CsK2Nb3O9 (P3m1)

CsK2Nb3O9 was built from KNbO3 (R3m) by replacing 33.3% of the K by Cs in an ordered pattern.

How was it computed?
The geometry is from r2SCAN (VASP, 520 eV cutoff) under symmetry constraints. Single-point runs followed with the hybrid HSE06 (Quantum ESPRESSO).

Computing times, on virtual CPUs of a shared Intel Xeon server
Method | k-points | One run
r2SCAN (VASP) | 5×5×4 | not given
LAK (VASP) | 5×5×4 | not given
TASK (GPAW) | 5×5×4 | 7 min on 6 CPUs
HSE06 (Quantum ESPRESSO) | 3×3×2 | not given
DD-r2SCANH (VASP) | 3×3×2 | not given
One run is the wall time to compute the 15-atom cell from scratch, at fixed geometry with those k-points, plus any analysis of its bands, orbitals and charges, which differs between methods. One run of DD-r2SCANH (VASP) leaves out the run for its permittivity.

For the thermal conductivity, force constants were fitted to randomly displaced supercells, with k-meshes of their own, for the phonons' Boltzmann equation with three-phonon, four-phonon and isotope scattering. The crystal is perfect, ordered and at its 0 K volume, and conduction and scattering by electrons are left out. With r2SCAN or PBEsol, half of about 90 measured crystals came within a fifth and nine in ten within a factor of 2, not counting the softest and most anharmonic, for which no value is given. Heat that tunnels between modes is added, by Wigner's formula. Where no program gave Born charges under r2SCAN, PBEsol's were used, which in eleven tests changed a value by up to 4%. A random alloy can conduct several times less than an ordered one, and tens of times less if its masses differ widely.

Where are the atoms?
The crystal is trigonal (P3m1). Its primitive cell in POSCAR format:
CsK2Nb3O9
1.0
2.8908 5.007 0
2.8908 -5.007 0
0 0 -7.1038
O Cs K Nb
9 1 2 3
Direct
0.1649 0.3298 0.6428
0.4962 0.9925 0.9799
0.8279 0.6557 0.3203
0.1649 0.8351 0.6428
0.4962 0.5038 0.9799
0.8279 0.1721 0.3203
0.6702 0.8351 0.6428
0.0075 0.5038 0.9799
0.3443 0.1721 0.3203
0 0 0.9972
0.3333 0.6667 0.3349
0.6667 0.3333 0.6686
0 0 0.5157
0.3333 0.6667 0.8474
0.6667 0.3333 0.1867

What is known of its stability?
At 0 K, r2SCAN finds no imaginary vibration at the zone centre, though the machine-learned potential PET-OMat-S finds it unstable against strain.

What does the calculation predict?
Property | r2SCAN | HSE06
Band gap (eV) | 3.02 | 3.95
Formation energy (eV/atom) | −2.734 | n/a
Volume per atom (Å³) | 13.71 | n/a
Mean lattice thermal conductivity at 300 K (W/(m K)) | 4.66 | n/a

In r2SCAN the gap is indirect; the valence edge is mainly O p; the conduction edge is mainly Nb d.